Relaxed structures: SrPbCl4

In SrPbCl4, a fraction x of the Cl atoms was replaced by Br. Every composition used one cell of 6 atoms with 4 of these sites, and the atoms and the lattice relaxed.

SrPbCl4 (P4/mmm), relaxed in AM05 (Quantum ESPRESSO):
{"group": "P4/mmm", "cell": {"a": 4.921, "c": 6.958}, "sites": [["Cl", "4i", 0, 0.5, 0.2495], ["Pb", "1d", 0.5, 0.5, 0.5], ["Sr", "1a", 0, 0, 0]]}

SrPbCl4 (P4/mmm), relaxed in r2SCAN+rVV10 (our DFT code):
{"group": "P4/mmm", "cell": {"a": 4.917, "c": 6.954}, "sites": [["Cl", "4i", 0, 0.5, 0.2493], ["Pb", "1d", 0.5, 0.5, 0.5], ["Sr", "1a", 0, 0, 0]]}

SrPbCl4 (P4/mmm), relaxed in MS1 (VASP):
{"group": "P4/mmm", "cell": {"a": 4.981, "c": 7.041}, "sites": [["Cl", "4i", 0, 0.5, 0.2501], ["Pb", "1d", 0.5, 0.5, 0.5], ["Sr", "1a", 0, 0, 0]]}

SrPbBrCl3 (Pmm2), unstable to distortion according to a learned potential, relaxed in PBEsol (VASP):
{"group": "Pmm2", "cell": {"a": 4.947, "b": 4.972, "c": 7.02}, "sites": [["Br", "1b", 0, 0.5, 0.2572], ["Cl", "1b", 0, 0.5, 0.7585], ["Cl", "1c", 0.5, 0, 0.2435], ["Cl", "1c", 0.5, 0, 0.7445], ["Pb", "1d", 0.5, 0.5, 0.5056], ["Sr", "1a", 0, 0, 0.9906]]}

SrPbBrCl3 (Pmm2), unstable to distortion according to a learned potential, relaxed in AM05 (Quantum ESPRESSO):
{"group": "Pmm2", "cell": {"a": 4.98, "b": 5.008, "c": 7.072}, "sites": [["Br", "1b", 0, 0.5, 0.2608], ["Cl", "1b", 0, 0.5, 0.7624], ["Cl", "1c", 0.5, 0, 0.2389], ["Cl", "1c", 0.5, 0, 0.741], ["Pb", "1d", 0.5, 0.5, 0.506], ["Sr", "1a", 0, 0, 0.991]]}

SrPbBrCl3 (Pmm2), unstable to distortion according to a learned potential, relaxed in r2SCAN+rVV10 (our DFT code):
{"group": "Pmm2", "cell": {"a": 4.973, "b": 5.001, "c": 7.06}, "sites": [["Br", "1b", 0, 0.5, 0.2582], ["Cl", "1b", 0, 0.5, 0.7598], ["Cl", "1c", 0.5, 0, 0.2417], ["Cl", "1c", 0.5, 0, 0.7436], ["Pb", "1d", 0.5, 0.5, 0.5058], ["Sr", "1a", 0, 0, 0.991]]}

SrPbBr2Cl2 (P-4m2), unstable to distortion according to a learned potential, relaxed in PBEsol (VASP):
{"group": "P-4m2", "cell": {"a": 5.028, "c": 7.131}, "sites": [["Br", "2g", 0, 0.5, 0.2652], ["Cl", "2g", 0, 0.5, 0.768], ["Pb", "1c", 0.5, 0.5, 0.5], ["Sr", "1a", 0, 0, 0]]}

SrPbBr2Cl2 (P-4m2), unstable to distortion according to a learned potential, relaxed in AM05 (Quantum ESPRESSO):
{"group": "P-4m2", "cell": {"a": 5.065, "c": 7.208}, "sites": [["Br", "2g", 0, 0.5, 0.2716], ["Cl", "2g", 0, 0.5, 0.7762], ["Pb", "1c", 0.5, 0.5, 0.5], ["Sr", "1a", 0, 0, 0]]}

SrPbBr2Cl2 (P-4m2), unstable to distortion according to a learned potential, relaxed in r2SCAN+rVV10 (our DFT code):
{"group": "P-4m2", "cell": {"a": 5.056, "c": 7.176}, "sites": [["Br", "2g", 0, 0.5, 0.267], ["Cl", "2g", 0, 0.5, 0.7705], ["Pb", "1c", 0.5, 0.5, 0.5], ["Sr", "1a", 0, 0, 0]]}

SrPbBr2Cl2 (P-4m2), unstable to distortion according to a learned potential, relaxed in MS1 (VASP):
{"group": "P-4m2", "cell": {"a": 5.125, "c": 7.326}, "sites": [["Br", "2g", 0, 0.5, 0.2798], ["Cl", "2g", 0, 0.5, 0.7843], ["Pb", "1c", 0.5, 0.5, 0.5], ["Sr", "1a", 0, 0, 0]]}

SrPbBr3Cl (Pmm2), unstable to distortion according to a learned potential, relaxed in PBEsol (VASP):
{"group": "Pmm2", "cell": {"a": 4.999, "b": 5.187, "c": 7.223}, "sites": [["Br", "1b", 0, 0.5, 0.2355], ["Br", "1b", 0, 0.5, 0.7415], ["Br", "1c", 0.5, 0, 0.2697], ["Cl", "1c", 0.5, 0, 0.7662], ["Pb", "1d", 0.5, 0.5, 0.4986], ["Sr", "1a", 0, 0, 0.9885]]}

SrPbBr3Cl (Pmm2), unstable to distortion according to a learned potential, relaxed in AM05 (Quantum ESPRESSO):
{"group": "Pmm2", "cell": {"a": 4.995, "b": 5.277, "c": 7.316}, "sites": [["Br", "1b", 0, 0.5, 0.2263], ["Br", "1b", 0, 0.5, 0.7343], ["Br", "1c", 0.5, 0, 0.2801], ["Cl", "1c", 0.5, 0, 0.778], ["Pb", "1d", 0.5, 0.5, 0.4937], ["Sr", "1a", 0, 0, 0.9876]]}

SrPbBr3Cl (Pmm2), unstable to distortion according to a learned potential, relaxed in r2SCAN+rVV10 (our DFT code):
{"group": "Pmm2", "cell": {"a": 5.022, "b": 5.223, "c": 7.271}, "sites": [["Br", "1b", 0, 0.5, 0.2323], ["Br", "1b", 0, 0.5, 0.7391], ["Br", "1c", 0.5, 0, 0.2724], ["Cl", "1c", 0.5, 0, 0.7692], ["Pb", "1d", 0.5, 0.5, 0.4981], ["Sr", "1a", 0, 0, 0.9889]]}

SrPbBr4 (P4/mmm), relaxed in PBEsol (VASP):
{"group": "P4/mmm", "cell": {"a": 5.154, "c": 7.288}, "sites": [["Br", "4i", 0, 0.5, 0.251], ["Pb", "1d", 0.5, 0.5, 0.5], ["Sr", "1a", 0, 0, 0]]}

SrPbBr4 (P4/mmm), relaxed in AM05 (Quantum ESPRESSO):
{"group": "P4/mmm", "cell": {"a": 5.193, "c": 7.344}, "sites": [["Br", "4i", 0, 0.5, 0.251], ["Pb", "1d", 0.5, 0.5, 0.5], ["Sr", "1a", 0, 0, 0]]}

SrPbBr4 (P4/mmm), relaxed in r2SCAN+rVV10 (our DFT code):
{"group": "P4/mmm", "cell": {"a": 5.184, "c": 7.331}, "sites": [["Br", "4i", 0, 0.5, 0.2507], ["Pb", "1d", 0.5, 0.5, 0.5], ["Sr", "1a", 0, 0, 0]]}

SrPbBr4 (P4/mmm), relaxed in MS1 (VASP):
{"group": "P4/mmm", "cell": {"a": 5.257, "c": 7.429}, "sites": [["Br", "4i", 0, 0.5, 0.2516], ["Pb", "1d", 0.5, 0.5, 0.5], ["Sr", "1a", 0, 0, 0]]}
